Relaxed structures: Ni2CuZn

Films of Ni2CuZn with (110) faces were cut to different thicknesses. Each has the bulk's composition, and bare surfaces. The in-plane lattice was held at the bulk's, and all atoms relaxed.

Ni2CuZn (Fm-3m), relaxed in PBEsol (Quantum ESPRESSO):
{"group": "Fm-3m", "cell": {"a": 5.618}, "sites": [["Cu", "4b", 0, 0, 0.5], ["Ni", "8c", 0.25, 0.25, 0.25], ["Zn", "4a", 0, 0, 0]]}

The (110) surface of Ni2CuZn (Fm-3m), 4.0 Å film, relaxed in PBEsol (Quantum ESPRESSO):
8
Lattice="3.9728 0 0 0 5.6183 0 0 0 14.9897" pbc="T T F"
Zn 1.986 2.809 6.241
Cu 1.986 0 6.332
Ni 0 1.37 6.739
Ni 0 4.248 6.739
Ni 1.986 1.439 8.25
Ni 1.986 4.179 8.25
Zn 0 0 8.748
Cu 0 2.809 8.658

The (110) surface of Ni2CuZn (Fm-3m), 6.0 Å film, relaxed in PBEsol (Quantum ESPRESSO):
12
Lattice="3.9728 0 0 0 5.6183 0 0 0 16.9794" pbc="T T F"
Zn 1.986 2.809 6.43
Cu 1.986 0 6.49
Ni 0 1.392 6.573
Ni 0 4.226 6.573
Zn 0 0 8.49
Ni 1.986 1.415 8.49
Cu 0 2.809 8.49
Ni 1.986 4.203 8.49
Ni 0 1.392 10.406
Ni 0 4.226 10.406
Cu 1.986 0 10.49
Zn 1.986 2.809 10.55

The (110) surface of Ni2CuZn (Fm-3m), 8.0 Å film, relaxed in PBEsol (Quantum ESPRESSO):
16
Lattice="3.9728 0 0 0 5.6183 0 0 0 18.9691" pbc="T T F"
Cu 1.986 0 6.346
Zn 1.986 2.809 6.3
Ni 0 1.374 6.676
Ni 0 4.245 6.676
Ni 1.986 1.398 8.308
Ni 1.986 4.221 8.308
Cu 0 2.809 8.612
Zn 0 0 8.669
Zn 1.986 2.809 10.301
Cu 1.986 0 10.357
Ni 0 1.411 10.661
Ni 0 4.207 10.661
Ni 1.986 1.435 12.293
Ni 1.986 4.183 12.293
Cu 0 2.809 12.623
Zn 0 0 12.669
